Relaxed structures: Ta2NbAl9

Films of Ta2NbAl9 with (100) faces were cut to different thicknesses. Each has the bulk's composition, and bare surfaces. Indices refer to the conventional cell of the ordered crystal (C2/m). On the tetragonal axes of the simpler crystal in which Nb and Ta aren't told apart, (100) is of the type {102}. The in-plane lattice was held at the bulk's, and all atoms relaxed.

The (100) surface of Ta2NbAl9 (C2/m), 4.2 Å film, relaxed in LDA (VASP):
12
Lattice="11.3874 0 0 0 3.801 0 0 0 15.8385" pbc="T T F"
Al 0.352 0 6.449
Al 6.139 0 6.449
Al 3.413 0 6.606
Ta 8.859 0 6.647
Al 10.458 1.901 7.706
Nb 1.887 1.901 7.919
Al 7.581 1.901 7.919
Al 4.704 1.901 8.133
Al 0.361 0 9.233
Ta 6.303 0 9.191
Al 3.422 0 9.39
Al 9.023 0 9.389

The (100) surface of Ta2NbAl9 (C2/m), 8.5 Å film, relaxed in LDA (VASP):
24
Lattice="11.3874 0 0 0 3.801 0 0 0 20.0837" pbc="T T F"
Al 6.135 0 6.365
Al 0.283 0 6.498
Al 3.369 0 6.549
Ta 8.86 0 6.621
Al 7.506 1.901 7.783
Nb 1.87 1.901 7.934
Al 4.716 1.901 7.94
Al 10.409 1.901 7.877
Al 0.612 0 9.317
Al 3.453 0 9.348
Ta 6.307 0 9.299
Al 9.15 0 9.337
Al 2.208 1.901 10.735
Al 7.899 1.901 10.747
Al 5.049 1.901 10.767
Ta 10.742 1.901 10.785
Al 0.946 0 12.144
Nb 3.791 0 12.149
Al 6.64 0 12.206
Al 9.543 0 12.301
Al 2.292 1.901 13.534
Ta 8.188 1.901 13.463
Al 5.379 1.901 13.585
Al 10.914 1.901 13.719

The (100) surface of Ta2NbAl9 (C2/m), 12.7 Å film, relaxed in LDA (VASP):
36
Lattice="11.3874 0 0 0 3.801 0 0 0 24.3289" pbc="T T F"
Al 6.11 0 6.346
Al 0.283 0 6.487
Al 3.343 0 6.546
Ta 8.837 0 6.609
Al 7.469 1.901 7.762
Al 10.398 1.901 7.842
Nb 1.861 1.901 7.944
Al 4.709 1.901 7.934
Al 0.587 0 9.305
Al 3.437 0 9.342
Ta 6.295 0 9.319
Al 9.151 0 9.308
Al 2.177 1.901 10.747
Al 5.023 1.901 10.743
Al 7.893 1.901 10.726
Ta 10.731 1.901 10.759
Al 0.927 0 12.178
Nb 3.774 0 12.164
Al 6.622 0 12.151
Al 9.468 0 12.164
Al 2.526 1.901 13.586
Al 5.371 1.901 13.582
Ta 8.205 1.901 13.569
Al 11.043 1.901 13.603
Ta 1.253 0 15.01
Al 4.111 0 14.987
Al 6.962 0 15.024
Al 9.785 0 15.021
Al 2.84 1.901 16.395
Nb 5.687 1.901 16.385
Al 8.538 1.901 16.487
Al 0.079 1.901 16.567
Ta 10.099 0 17.72
Al 4.205 0 17.783
Al 7.266 0 17.842
Al 1.439 0 17.983
